Relaxed structures: Cu2ZnI4

In Cu2ZnI4, one Cu atom in 10 was replaced by Ca or Cd. All runs used one cell of 35 atoms, in which the atoms and the lattice relaxed.

Cu2ZnI4 (I-42m), relaxed in r2SCAN (our DFT code):
{"group": "I-42m", "cell": {"a": 6.071, "c": 11.915}, "sites": [["Cu", "4d", 0, 0.5, 0.25], ["I", "8i", 0.2472, 0.2472, 0.3751], ["Zn", "2a", 0, 0, 0]]}

Cu2ZnI4 (I-42m), relaxed in PBEsol (our DFT code):
{"group": "I-42m", "cell": {"a": 5.963, "c": 11.744}, "sites": [["Cu", "4d", 0, 0.5, 0.25], ["I", "8i", 0.2426, 0.2426, 0.3758], ["Zn", "2a", 0, 0, 0]]}

Cu2ZnI4 (I-42m), relaxed in N12 (VASP):
{"group": "I-42m", "cell": {"a": 6.081, "c": 11.884}, "sites": [["Cu", "4d", 0, 0.5, 0.25], ["I", "8i", 0.2497, 0.2497, 0.3743], ["Zn", "2a", 0, 0, 0]]}

Cu2ZnI4 (I-42m), relaxed in r2SCAN+D3(BJ)-ATM (our DFT code):
{"group": "I-42m", "cell": {"a": 6.014, "c": 11.828}, "sites": [["Cu", "4d", 0, 0.5, 0.25], ["I", "8i", 0.2441, 0.2441, 0.3763], ["Zn", "2a", 0, 0, 0]]}

Ca substituting for Cu in Cu2ZnI4 (I-42m), 1 in 10, relaxed in r2SCAN (our DFT code):
{"group": "I-4", "cell": {"a": 13.661, "c": 12.226}, "sites": [["Ca", "2a", 0, 0, 0], ["Cu", "2b", 0, 0, 0.5], ["Cu", "8g", 0.0977, 0.694, 0.9993], ["Cu", "8g", 0.1037, 0.6995, 0.499], ["I", "8g", 0.046, 0.3496, 0.6221], ["I", "8g", 0.0493, 0.3527, 0.1248], ["I", "8g", 0.0513, 0.8497, 0.3792], ["I", "8g", 0.0526, 0.8318, 0.8547], ["I", "8g", 0.2429, 0.7571, 0.1179], ["Zn", "2d", 0, 0.5, 0.75], ["Zn", "8g", 0.102, 0.2099, 0.2619]]}

Ca substituting for Cu in Cu2ZnI4 (I-42m), 1 in 10, relaxed in PBEsol (our DFT code):
{"group": "I-4", "cell": {"a": 13.399, "c": 12.056}, "sites": [["Ca", "2a", 0, 0, 0], ["Cu", "2b", 0, 0, 0.5], ["Cu", "8g", 0.0971, 0.6966, 0.9988], ["Cu", "8g", 0.1035, 0.6993, 0.4989], ["I", "8g", 0.0477, 0.3472, 0.6217], ["I", "8g", 0.0483, 0.3553, 0.1258], ["I", "8g", 0.0493, 0.8303, 0.8518], ["I", "8g", 0.0544, 0.8508, 0.3783], ["I", "8g", 0.2395, 0.2422, 0.8813], ["Zn", "2d", 0, 0.5, 0.75], ["Zn", "8g", 0.102, 0.2097, 0.262]]}

Ca substituting for Cu in Cu2ZnI4 (I-42m), 1 in 10, relaxed in N12 (VASP):
{"group": "I-4", "cell": {"a": 13.658, "c": 12.18}, "sites": [["Ca", "2a", 0, 0, 0], ["Cu", "2b", 0, 0, 0.5], ["Cu", "8g", 0.0981, 0.6932, 0.9994], ["Cu", "8g", 0.1037, 0.6996, 0.4989], ["I", "8g", 0.0454, 0.3505, 0.6222], ["I", "8g", 0.0499, 0.8493, 0.3796], ["I", "8g", 0.0499, 0.3515, 0.1241], ["I", "8g", 0.0525, 0.8323, 0.8563], ["I", "8g", 0.2434, 0.7552, 0.1174], ["Zn", "2d", 0, 0.5, 0.75], ["Zn", "8g", 0.102, 0.2091, 0.2608]]}

Ca substituting for Cu in Cu2ZnI4 (I-42m), 1 in 10, relaxed in r2SCAN+D3(BJ)-ATM (our DFT code):
{"group": "I-4", "cell": {"a": 13.527, "c": 12.134}, "sites": [["Ca", "2a", 0, 0, 0], ["Cu", "2b", 0, 0, 0.5], ["Cu", "8g", 0.0974, 0.6954, 0.9994], ["Cu", "8g", 0.1035, 0.6993, 0.4991], ["I", "8g", 0.0473, 0.348, 0.6226], ["I", "8g", 0.0486, 0.3547, 0.1263], ["I", "8g", 0.0511, 0.8317, 0.8529], ["I", "8g", 0.0536, 0.8504, 0.3779], ["I", "8g", 0.2403, 0.2423, 0.8806], ["Zn", "2d", 0, 0.5, 0.75], ["Zn", "8g", 0.1019, 0.2103, 0.2624]]}

Cd substituting for Cu in Cu2ZnI4 (I-42m), 1 in 10, spin-polarized, relaxed in r2SCAN (our DFT code):
{"group": "I-4", "cell": {"a": 13.771, "c": 12.035}, "sites": [["Cd", "2a", 0, 0, 0], ["Cu", "2b", 0, 0, 0.5], ["Cu", "8g", 0.0968, 0.6946, 0.997], ["Cu", "8g", 0.1051, 0.7007, 0.4966], ["I", "8g", 0.0431, 0.3523, 0.6193], ["I", "8g", 0.047, 0.8495, 0.3769], ["I", "8g", 0.0513, 0.3471, 0.1265], ["I", "8g", 0.0529, 0.8271, 0.8508], ["I", "8g", 0.2432, 0.7527, 0.1167], ["Zn", "2d", 0, 0.5, 0.75], ["Zn", "8g", 0.1054, 0.2036, 0.2579]]}

Cd substituting for Cu in Cu2ZnI4 (I-42m), 1 in 10, spin-polarized, relaxed in PBEsol (our DFT code):
{"group": "I-4", "cell": {"a": 13.512, "c": 11.872}, "sites": [["Cd", "2a", 0, 0, 0], ["Cu", "2b", 0, 0, 0.5], ["Cu", "8g", 0.0969, 0.6947, 0.9973], ["Cu", "8g", 0.1047, 0.7009, 0.4973], ["I", "8g", 0.0444, 0.349, 0.6208], ["I", "8g", 0.05, 0.8505, 0.3763], ["I", "8g", 0.05, 0.8279, 0.8518], ["I", "8g", 0.0504, 0.3505, 0.1266], ["I", "8g", 0.2426, 0.7553, 0.1179], ["Zn", "2d", 0, 0.5, 0.75], ["Zn", "8g", 0.1046, 0.204, 0.2575]]}

Cd substituting for Cu in Cu2ZnI4 (I-42m), 1 in 10, spin-polarized, relaxed in N12 (VASP):
{"group": "I-4", "cell": {"a": 13.82, "c": 11.989}, "sites": [["Cd", "2a", 0, 0, 0], ["Cu", "2b", 0, 0, 0.5], ["Cu", "8g", 0.098, 0.6935, 0.9959], ["Cu", "8g", 0.1049, 0.7008, 0.4969], ["I", "8g", 0.0421, 0.353, 0.62], ["I", "8g", 0.0452, 0.8489, 0.3779], ["I", "8g", 0.0518, 0.3453, 0.1245], ["I", "8g", 0.0545, 0.8284, 0.8533], ["I", "8g", 0.2439, 0.75, 0.1158], ["Zn", "2d", 0, 0.5, 0.75], ["Zn", "8g", 0.1049, 0.2037, 0.2571]]}

Cd substituting for Cu in Cu2ZnI4 (I-42m), 1 in 10, spin-polarized, relaxed in r2SCAN+D3(BJ)-ATM (our DFT code):
{"group": "I-4", "cell": {"a": 13.623, "c": 11.964}, "sites": [["Cd", "2a", 0, 0, 0], ["Cu", "2b", 0, 0, 0.5], ["Cu", "8g", 0.0963, 0.6957, 0.998], ["Cu", "8g", 0.1048, 0.7006, 0.4969], ["I", "8g", 0.0445, 0.3508, 0.6198], ["I", "8g", 0.0492, 0.8501, 0.3757], ["I", "8g", 0.0507, 0.3494, 0.128], ["I", "8g", 0.0508, 0.8273, 0.8498], ["I", "8g", 0.2425, 0.7555, 0.1184], ["Zn", "2d", 0, 0.5, 0.75], ["Zn", "8g", 0.1052, 0.204, 0.2583]]}
